Relaxed structures: MgZnO2

One point defect at a time was put into MgZnO2: O vacancy (next to 4 Mg); O vacancy (next to 4 Zn); Zn vacancy (site 2 of 2). The perfect cell has 32 atoms. Its lattice was held, and the atoms relaxed.

A neutral O vacancy (next to 4 Mg) in MgZnO2 (P3m1), 32-atom cell, relaxed in PBEsol (VASP):
{"group": "P3m1", "cell": {"a": 6.528, "c": 10.287}, "sites": [["Mg", "1a", 0, 0, 0.9933], ["Mg", "1c", "2/3", "1/3", 0.2474], ["Mg", "3d", 0.1669, 0.3339, 0.2478], ["Mg", "3d", 0.5002, 0.0003, 0.9972], ["O", "1a", 0, 0, 0.6917], ["O", "1c", "2/3", "1/3", 0.4404], ["O", "1c", "2/3", "1/3", 0.9443], ["O", "3d", 0.0006, 0.5003, 0.1901], ["O", "3d", 0.1667, 0.3335, 0.9435], ["O", "3d", 0.1673, 0.3347, 0.4406], ["O", "3d", 0.5002, 0.0004, 0.6933], ["Zn", "1a", 0, 0, 0.4974], ["Zn", "1c", "2/3", "1/3", 0.7515], ["Zn", "3d", 0.1666, 0.3333, 0.7499], ["Zn", "3d", 0.5004, 0.0008, 0.5]]}

A neutral Zn vacancy (site 2 of 2) in MgZnO2 (P3m1), 32-atom cell, spin-polarized, relaxed in PBEsol (VASP):
{"group": "P3m1", "cell": {"a": 6.528, "c": 10.287}, "sites": [["Mg", "1a", 0, 0, 0.9917], ["Mg", "1c", "2/3", "1/3", 0.2466], ["Mg", "3d", 0.1662, 0.3324, 0.2457], ["Mg", "3d", 0.5002, 0.0003, 0.9971], ["O", "1a", 0, 0, 0.1866], ["O", "1a", 0, 0, 0.7151], ["O", "1c", "2/3", "1/3", 0.4425], ["O", "1c", "2/3", "1/3", 0.9427], ["O", "3d", 0.1683, 0.3365, 0.9436], ["O", "3d", 0.1806, 0.3613, 0.4382], ["O", "3d", 0.5002, 0.0003, 0.6931], ["O", "3d", 0.5008, 0.0017, 0.1892], ["Zn", "1c", "2/3", "1/3", 0.7512], ["Zn", "3d", 0.0002, 0.5001, 0.4994], ["Zn", "3d", 0.1661, 0.3322, 0.7493]]}
